Relaxed structures: Ga5Al3P2As6

One point defect at a time was put into Ga5Al3P2As6: P vacancy (next to 2 Al and 2 Ga); As-on-P antisite (next to 1 Al and 3 Ga); Ga vacancy (site 2 of 5). The perfect cell has 32 atoms. Its lattice was held, and the atoms relaxed.

Ga5Al3P2As6 (Pm), relaxed in r2SCAN+D4:
{"group": "Pm", "cell": {"a": 6.85, "b": 3.963, "c": 13.124, "beta": 100.08}, "sites": [["Al", "1a", 0.9993, 0, 0.9947], ["Al", "1b", 0.244, 0.5, 0.2512], ["Al", "1b", 0.9992, 0.5, 0.4951], ["As", "1a", 0.1845, 0, 0.5617], ["As", "1a", 0.4377, 0, 0.3129], ["As", "1a", 0.6905, 0, 0.0632], ["As", "1b", 0.1841, 0.5, 0.0618], ["As", "1b", 0.4378, 0.5, 0.8129], ["As", "1b", 0.6908, 0.5, 0.5635], ["Ga", "1a", 0.2436, 0, 0.7511], ["Ga", "1a", 0.5004, 0, 0.5019], ["Ga", "1a", 0.757, 0, 0.2523], ["Ga", "1b", 0.4998, 0.5, 0.0016], ["Ga", "1b", 0.7573, 0.5, 0.7522], ["P", "1a", 0.9369, 0, 0.8118], ["P", "1b", 0.9371, 0.5, 0.312]]}

A neutral P vacancy (next to 2 Al and 2 Ga) in Ga5Al3P2As6 (Pm), 32-atom cell, spin-polarized, relaxed in r2SCAN:
31
Lattice="-6.8818 3.9757 -0.0004 -6.8818 -3.9757 -0.0004 4.5886 0 12.9693" pbc="T T T"
Ga -10.251 -1.988 0.043
Ga -10.296 1.988 0.05
As -5.741 -1.988 0.806
As -5.732 1.988 0.754
As -9.126 0.028 0.935
As -2.245 -0.028 0.936
Al -5.448 1.988 3.15
Al -5.823 -1.988 3.258
Ga -2.134 -0.123 3.476
Ga -9.016 0.123 3.476
P -8.042 -1.988 4.078
As -11.457 0.042 4.09
As -4.576 -0.042 4.09
Al -8.167 1.988 6.045
Al -8.026 -1.988 6.437
Ga -4.668 0.016 6.538
Ga 2.214 -0.016 6.539
As -3.462 -1.988 7.24
As -0.118 -0.085 7.216
As -7 0.085 7.215
As -3.446 1.988 7.305
Ga -3.395 -1.988 9.711
Ga -6.957 0.029 9.707
Ga -0.076 -0.029 9.708
Ga -3.414 1.988 9.75
As -5.744 -1.988 10.495
P -9.197 0.003 10.528
P -2.316 -0.003 10.528
As -5.742 1.988 10.56
Al -2.299 -3.958 12.911
Al -2.299 -0.018 12.911

A neutral P vacancy (next to 2 Al and 2 Ga) in Ga5Al3P2As6 (Pm), 32-atom cell, spin-polarized, relaxed in PBEsol:
31
Lattice="-6.8689 3.9703 0.0033 -6.8689 -3.9703 0.0033 4.573 0 12.9518" pbc="T T T"
Ga -10.225 -1.985 0.059
Ga -10.27 1.985 0.06
As -5.725 -1.985 0.809
As -5.72 1.985 0.751
As -9.106 0.031 0.958
As -2.237 -0.031 0.955
Al -5.461 1.985 3.158
Al -5.818 -1.985 3.262
Ga -2.12 -0.138 3.492
Ga -8.989 0.138 3.496
P -8.035 -1.985 4.081
As -11.43 0.046 4.099
As -4.561 -0.046 4.096
Al -8.17 1.985 5.961
Al -8.006 -1.985 6.439
Ga -4.672 0.015 6.542
Ga 2.197 -0.015 6.539
As -3.452 -1.985 7.223
As -0.136 -0.106 7.201
As -7.005 0.106 7.204
As -3.443 1.985 7.296
Ga -3.387 -1.985 9.694
Ga -6.952 0.033 9.697
Ga -0.083 -0.033 9.694
Ga -3.411 1.985 9.736
As -5.736 -1.985 10.482
P -9.187 0.003 10.516
P -2.318 -0.003 10.513
As -5.734 1.985 10.555
Al -2.303 -3.949 12.892
Al -2.303 -0.021 12.892

A neutral P vacancy (next to 2 Al and 2 Ga) in Ga5Al3P2As6 (Pm), 32-atom cell, spin-polarized, relaxed in r2SCAN+D4:
31
Lattice="-6.8498 3.9626 0.0039 -6.8498 -3.9626 0.0039 4.5592 0 12.9183" pbc="T T T"
Ga -10.202 -1.981 0.054
Ga -10.246 1.981 0.058
As -5.713 -1.981 0.807
As -5.708 1.981 0.754
As -9.082 0.03 0.946
As -2.232 -0.03 0.942
Al -5.43 1.981 3.145
Al -5.797 -1.981 3.251
Ga -2.119 -0.13 3.474
Ga -8.969 0.13 3.478
P -8.008 -1.981 4.071
As -11.404 0.043 4.084
As -4.554 -0.043 4.08
Al -8.14 1.981 5.986
Al -7.991 -1.981 6.422
Ga -4.654 0.015 6.521
Ga 2.196 -0.015 6.517
As -3.446 -1.981 7.21
As -0.129 -0.093 7.185
As -6.979 0.093 7.189
As -3.436 1.981 7.28
Ga -3.383 -1.981 9.673
Ga -6.932 0.031 9.673
Ga -0.082 -0.031 9.669
Ga -3.404 1.981 9.715
As -5.723 -1.981 10.459
P -9.162 0.003 10.494
P -2.313 -0.003 10.49
As -5.722 1.981 10.526
Al -2.296 -3.943 12.863
Al -2.296 -0.019 12.863

A neutral As-on-P antisite (next to 1 Al and 3 Ga) in Ga5Al3P2As6 (Pm), 32-atom cell, relaxed in r2SCAN:
32
Lattice="-6.8818 3.9757 -0.0004 -6.8818 -3.9757 -0.0004 4.5886 0 12.9693" pbc="T T T"
Ga -3.444 -1.99 0.021
Al -13.754 0 -0.002
Ga -3.444 1.99 0.021
As -5.75 -1.977 0.815
As -9.156 0 0.821
As -2.284 0 0.832
As -5.75 1.977 0.815
Al -5.778 -1.985 3.265
Ga -9.133 0 3.274
Ga -2.255 0 3.278
Al -5.778 1.985 3.265
P -8.03 -1.988 4.047
P -8.03 1.988 4.047
As -11.47 0 4.058
As -4.588 0 4.053
Al -8.023 -1.988 6.421
Al -8.023 1.988 6.421
Ga -4.59 0 6.488
Ga 2.293 0 6.509
As -3.424 -1.98 7.294
As -6.893 0 7.27
As -0.018 0 7.282
As -3.424 1.98 7.294
Ga -3.417 -1.949 9.736
Ga -6.884 0 9.719
Ga -0.046 0 9.734
Ga -3.417 1.949 9.736
As -5.734 -1.989 10.541
As -9.179 0 10.534
P -2.295 0 10.528
As -5.734 1.989 10.541
Al -2.289 0 12.901

A neutral As-on-P antisite (next to 1 Al and 3 Ga) in Ga5Al3P2As6 (Pm), 32-atom cell, relaxed in PBEsol:
32
Lattice="-6.8689 3.9703 0.0033 -6.8689 -3.9703 0.0033 4.573 0 12.9518" pbc="T T T"
Ga -3.437 -1.988 0.023
Ga -3.437 1.988 0.023
As -5.738 -1.973 0.817
As -9.14 0 0.827
As -2.281 0 0.833
As -5.738 1.973 0.817
Al -5.772 -1.982 3.266
Ga -9.117 0 3.276
Ga -2.252 0 3.276
Al -5.772 1.982 3.266
P -8.021 -1.986 4.043
P -8.021 1.986 4.043
As -11.448 0 4.062
As -4.579 0 4.053
Al -8.012 -1.985 6.414
Al -8.012 1.985 6.414
Ga -4.584 0 6.483
Ga 2.286 0 6.502
As -3.422 -1.977 7.289
As -6.882 0 7.267
As -0.02 0 7.275
As -3.422 1.977 7.289
Ga -3.415 -1.945 9.727
Ga -6.876 0 9.713
Ga -0.052 0 9.724
Ga -3.415 1.945 9.727
As -5.728 -1.987 10.533
As -9.168 0 10.524
P -2.296 0 10.512
As -5.728 1.987 10.533
Al -2.292 0 12.882
Al -9.156 0 12.957

A neutral As-on-P antisite (next to 1 Al and 3 Ga) in Ga5Al3P2As6 (Pm), 32-atom cell, relaxed in r2SCAN+D4:
32
Lattice="-6.8498 3.9626 0.0039 -6.8498 -3.9626 0.0039 4.5592 0 12.9183" pbc="T T T"
Ga -3.428 -1.984 0.022
Ga -3.428 1.984 0.022
As -5.724 -1.971 0.815
As -9.114 0 0.824
As -2.274 0 0.83
As -5.724 1.971 0.815
Al -5.753 -1.979 3.256
Ga -9.093 0 3.268
Ga -2.246 0 3.267
Al -5.753 1.979 3.256
P -7.996 -1.982 4.036
As -4.569 0 4.041
P -7.996 1.982 4.036
As -11.419 0 4.051
Al -7.99 -1.981 6.402
Al -7.99 1.981 6.402
Ga -4.572 0 6.467
Ga 2.279 0 6.484
As -6.865 0 7.248
As -3.413 -1.974 7.27
As -0.023 0 7.255
As -3.413 1.974 7.27
Ga -3.407 -1.942 9.702
Ga -6.858 0 9.687
Ga -0.052 0 9.698
Ga -3.407 1.942 9.702
As -5.714 -1.982 10.506
As -9.144 0 10.5
P -2.291 0 10.489
As -5.714 1.982 10.506
Al -9.131 0 12.925
Al -2.286 0 12.854

A neutral Ga vacancy (site 2 of 5) in Ga5Al3P2As6 (Pm), 32-atom cell, relaxed in r2SCAN:
31
Lattice="-6.8818 3.9757 -0.0004 -6.8818 -3.9757 -0.0004 4.5886 0 12.9693" pbc="T T T"
Ga -3.445 -1.985 0.016
Ga -3.445 1.985 0.016
As -5.745 -1.999 0.819
As -9.172 0 0.829
As -2.27 0 0.815
As -5.745 1.999 0.819
Al -5.751 -2.028 3.303
Ga -9.181 0 3.311
Ga -2.247 0 3.277
Al -5.751 2.028 3.303
P -8.023 -1.983 4.027
As -4.586 0 4.046
P -8.023 1.983 4.027
As -11.459 0 4.219
Al -8.024 -1.978 6.394
Al -8.024 1.978 6.394
Ga -4.577 0 6.491
As -3.442 -2.029 7.27
As -6.89 0 7.275
As -0.029 0 7.268
As -3.442 2.029 7.27
Ga -3.395 -1.991 9.715
Ga -6.929 0 9.732
Ga -0.059 0 9.71
Ga -3.395 1.991 9.715
As -5.733 -1.992 10.531
P -9.178 0 10.519
P -2.302 0 10.549
As -5.733 1.992 10.531
Al -9.163 0 12.897
Al -2.286 0 12.933

A neutral Ga vacancy (site 2 of 5) in Ga5Al3P2As6 (Pm), 32-atom cell, relaxed in PBEsol:
31
Lattice="-6.8689 3.9703 0.0033 -6.8689 -3.9703 0.0033 4.573 0 12.9518" pbc="T T T"
Ga -3.44 -1.983 0.019
Ga -3.44 1.983 0.019
As -5.735 -1.997 0.831
As -9.156 0 0.845
As -2.267 0 0.819
As -5.735 1.997 0.831
Al -5.743 -2.035 3.321
Ga -9.168 0 3.332
Ga -2.245 0 3.28
Al -5.743 2.035 3.321
P -8.015 -1.982 4.04
P -8.015 1.982 4.04
As -4.58 0 4.056
As -11.434 0 4.311
Al -1.155 -1.969 6.411
Al -1.155 1.969 6.411
Ga -4.556 0 6.506
As -3.495 -2.105 7.224
As 0.095 0 7.22
As -3.495 2.105 7.224
As -6.886 0 7.262
Ga -3.396 -1.994 9.678
Ga -6.923 0 9.716
Ga -0.052 0 9.668
Ga -3.396 1.994 9.678
As -5.726 -1.989 10.52
P -9.169 0 10.501
P -2.3 0 10.501
As -5.726 1.989 10.52
Al -9.155 0 12.878
Al -2.289 0 12.899

A neutral Ga vacancy (site 2 of 5) in Ga5Al3P2As6 (Pm), 32-atom cell, relaxed in r2SCAN+D4:
31
Lattice="-6.8498 3.9626 0.0039 -6.8498 -3.9626 0.0039 4.5592 0 12.9183" pbc="T T T"
Ga -3.429 -1.979 0.018
Ga -3.429 1.979 0.018
As -5.719 -1.993 0.822
As -9.131 0 0.835
As -2.261 0 0.814
As -5.719 1.993 0.822
Al -5.725 -2.023 3.298
Ga -9.141 0 3.309
Ga -2.239 0 3.266
Al -5.725 2.023 3.298
P -7.989 -1.977 4.019
As -4.567 0 4.035
P -7.989 1.977 4.019
As -11.408 0 4.234
Al -7.992 -1.977 6.379
Al -7.992 1.977 6.379
Ga -4.557 0 6.473
As -3.443 -2.04 7.235
As -0.004 0 7.232
As -3.443 2.04 7.235
As -6.864 0 7.25
Ga -3.386 -1.987 9.676
Ga -6.902 0 9.698
Ga -0.06 0 9.667
Ga -3.386 1.987 9.676
As -5.713 -1.985 10.495
P -9.142 0 10.484
P -2.298 0 10.502
As -5.713 1.985 10.495
Al -9.129 0 12.854
Al -2.284 0 12.883
